MnPdCu2 (R-3m)

MnPdCu2 was derived from MnAuCu2 (Fm-3m) by replacing Au by Pd.

How was it computed?
VASP relaxed the cell in PBEsol, with PBE PAW potentials (Mn_pv, Cu, Pd), a 500 eV cutoff, Gaussian smearing of 0.1 eV. A copy was also relaxed with the machine-learned potential SevenNet-0.

Computing times, on virtual CPUs of a shared Intel Xeon server
Method | k-points | One run
PBEsol (VASP) | 11×11×11 | not given
SevenNet-0 | n/a | under 1 s on 1 CPU
PBEsol+DMFT (w2dynamics) | 16×16×16 | 27 min on 8 CPUs
One run is the wall time to compute the 8-atom cell from scratch, at fixed geometry with those k-points, plus any analysis of its bands, orbitals and charges, which differs between methods. DMFT's k-points and times are for primitive cells, which can have fewer atoms, and one run covers its bands and all the iterations of its loop.

A machine-learned potential finds that this structure, once disturbed, distorts and gains at least 61 meV per atom. The relaxed crystal lies within 0.1 Å of the higher symmetry Fm-3m. In a test of crystals so near a higher symmetry, about one in twenty had stopped over 1 meV per atom short of its minimum. The formation energy's elemental references include antiferromagnetic fcc Mn. The density of states is a broadened average over interpolated bands, and can be 20% or more from the value at the Fermi level itself. Bulk MnPdCu2 was computed with one antiparallel order, which can lower its symmetry. At its relaxed geometry under PBEsol, the parallel order ends within 15 meV per magnetic atom, so the true order is left open.

Where are the atoms?
data_MnPdCu2
_symmetry_space_group_name_H-M 'R-3m'
_symmetry_Int_Tables_number 166
_cell_length_a 4.157
_cell_length_b 4.157
_cell_length_c 10.277
_cell_angle_alpha 90
_cell_angle_beta 90
_cell_angle_gamma 120
loop_
_atom_site_label
_atom_site_fract_x
_atom_site_fract_y
_atom_site_fract_z
Mn1 0 0 0
Cu1 0 0 0.2513
Pd1 0 0 0.5

What does the calculation predict?
Method | Formation energy (eV/atom) | Volume per atom (Å³) | Density of states within 0.4 eV of E_F (states/eV per atom)
PBEsol | 0.012 | 12.82 | 0.53
SevenNet-0 | −0.032 | 13.40 | n/a

It has no band gap in PBEsol. Dynamical mean-field theory (PBEsol+DMFT in w2dynamics; U = 9.4 eV and J = 0.98 eV on Cu d; U = 6 eV and J = 0.76 eV on Mn d; U = 5.1 eV and J = 0.7 eV on Pd d) describes the paramagnet at 600 K. Such results depend on U and J. The paramagnet is a metal whose carriers scatter strongly off the large moments of Mn, so no mass enhancement is given. It has unscreened d moments of up to 3.8 μB.

What is known of its stability?
At 0 K, SevenNet-0 finds almost no stiffness against one strain.